Relaxed structures: Cs2NaYbCl6

In Cs2NaYbCl6, one Na atom in 4 was replaced by Ca or Sr. All runs used one cell of 40 atoms, in which the atoms and the lattice relaxed.

Cs2NaYbCl6 (Fm-3m), relaxed in PBEsol (our DFT code):
{"group": "Fm-3m", "cell": {"a": 10.602}, "sites": [["Cl", "24e", 0, 0, 0.2563], ["Cs", "8c", 0.25, 0.25, 0.25], ["Na", "4a", 0, 0, 0], ["Yb", "4b", 0, 0, 0.5]]}

Cs2NaYbCl6 (Fm-3m), relaxed in rev-vdW-DF2 (VASP):
{"group": "Fm-3m", "cell": {"a": 10.595}, "sites": [["Cl", "24e", 0, 0, 0.2569], ["Cs", "8c", 0.25, 0.25, 0.25], ["Na", "4a", 0, 0, 0], ["Yb", "4b", 0, 0, 0.5]]}

Cs2NaYbCl6 (Fm-3m), relaxed in HSE06 (our DFT code):
{"group": "Fm-3m", "cell": {"a": 10.817}, "sites": [["Cl", "24e", 0, 0, 0.2562], ["Cs", "8c", 0.25, 0.25, 0.25], ["Na", "4a", 0, 0, 0], ["Yb", "4b", 0, 0, 0.5]]}

Ca substituting for Na in Cs2NaYbCl6 (Fm-3m), 1 in 4, relaxed in PBEsol (our DFT code) (doubtful):
{"group": "Pm-3m", "cell": {"a": 10.629}, "sites": [["Ca", "1a", 0, 0, 0], ["Cl", "6e", 0, 0, 0.2518], ["Cl", "6f", 0.2559, 0.5, 0.5], ["Cl", "12h", 0, 0.2434, 0.5], ["Cs", "8g", 0.2561, 0.2561, 0.2561], ["Na", "3c", 0, 0.5, 0.5], ["Yb", "1b", 0.5, 0.5, 0.5], ["Yb", "3d", 0, 0, 0.5]]}

Ca substituting for Na in Cs2NaYbCl6 (Fm-3m), 1 in 4, relaxed in rev-vdW-DF2 (VASP):
{"group": "Pm-3m", "cell": {"a": 10.598}, "sites": [["Ca", "1a", 0, 0, 0], ["Cl", "6e", 0, 0, 0.2544], ["Cl", "6f", 0.2571, 0.5, 0.5], ["Cl", "12h", 0, 0.2435, 0.5], ["Cs", "8g", 0.2524, 0.2524, 0.2524], ["Na", "3c", 0, 0.5, 0.5], ["Yb", "1b", 0.5, 0.5, 0.5], ["Yb", "3d", 0, 0, 0.5]]}

Ca substituting for Na in Cs2NaYbCl6 (Fm-3m), 1 in 4, relaxed in r2SCAN (VASP):
{"group": "Pm-3m", "cell": {"a": 10.645}, "sites": [["Ca", "1a", 0, 0, 0], ["Cl", "6e", 0, 0, 0.2551], ["Cl", "6f", 0.258, 0.5, 0.5], ["Cl", "12h", 0, 0.2427, 0.5], ["Cs", "8g", 0.2526, 0.2526, 0.2526], ["Na", "3c", 0, 0.5, 0.5], ["Yb", "1b", 0.5, 0.5, 0.5], ["Yb", "3d", 0, 0, 0.5]]}

Ca substituting for Na in Cs2NaYbCl6 (Fm-3m), 1 in 4, relaxed in HSE06 (our DFT code):
{"group": "Pm-3m", "cell": {"a": 10.835}, "sites": [["Ca", "1a", 0, 0, 0], ["Cl", "6e", 0, 0, 0.2511], ["Cl", "6f", 0.2556, 0.5, 0.5], ["Cl", "12h", 0, 0.2428, 0.5], ["Cs", "8g", 0.2558, 0.2558, 0.2558], ["Na", "3c", 0, 0.5, 0.5], ["Yb", "1b", 0.5, 0.5, 0.5], ["Yb", "3d", 0, 0, 0.5]]}

Sr substituting for Na in Cs2NaYbCl6 (Fm-3m), 1 in 4, relaxed in PBEsol (our DFT code) (doubtful):
{"group": "Pm-3m", "cell": {"a": 10.715}, "sites": [["Cl", "6e", 0, 0, 0.2579], ["Cl", "6f", 0.257, 0.5, 0.5], ["Cl", "12h", 0, 0.2427, 0.5], ["Cs", "8g", 0.258, 0.258, 0.258], ["Na", "3c", 0, 0.5, 0.5], ["Sr", "1a", 0, 0, 0], ["Yb", "1b", 0.5, 0.5, 0.5], ["Yb", "3d", 0, 0, 0.5]]}

Sr substituting for Na in Cs2NaYbCl6 (Fm-3m), 1 in 4, relaxed in rev-vdW-DF2 (VASP):
{"group": "Pm-3m", "cell": {"a": 10.684}, "sites": [["Cl", "6e", 0, 0, 0.2599], ["Cl", "6f", 0.2582, 0.5, 0.5], ["Cl", "12h", 0, 0.2427, 0.5], ["Cs", "8g", 0.2539, 0.2539, 0.2539], ["Na", "3c", 0, 0.5, 0.5], ["Sr", "1a", 0, 0, 0], ["Yb", "1b", 0.5, 0.5, 0.5], ["Yb", "3d", 0, 0, 0.5]]}

Sr substituting for Na in Cs2NaYbCl6 (Fm-3m), 1 in 4, relaxed in r2SCAN (VASP):
{"group": "Pm-3m", "cell": {"a": 10.727}, "sites": [["Cl", "6e", 0, 0, 0.2606], ["Cl", "6f", 0.2591, 0.5, 0.5], ["Cl", "12h", 0, 0.242, 0.5], ["Cs", "8g", 0.254, 0.254, 0.254], ["Na", "3c", 0, 0.5, 0.5], ["Sr", "1a", 0, 0, 0], ["Yb", "1b", 0.5, 0.5, 0.5], ["Yb", "3d", 0, 0, 0.5]]}

Sr substituting for Na in Cs2NaYbCl6 (Fm-3m), 1 in 4, relaxed in HSE06 (our DFT code):
{"group": "Pm-3m", "cell": {"a": 10.92}, "sites": [["Cl", "6e", 0, 0, 0.2572], ["Cl", "6f", 0.2567, 0.5, 0.5], ["Cl", "12h", 0, 0.2421, 0.5], ["Cs", "8g", 0.2575, 0.2575, 0.2575], ["Na", "3c", 0, 0.5, 0.5], ["Sr", "1a", 0, 0, 0], ["Yb", "1b", 0.5, 0.5, 0.5], ["Yb", "3d", 0, 0, 0.5]]}
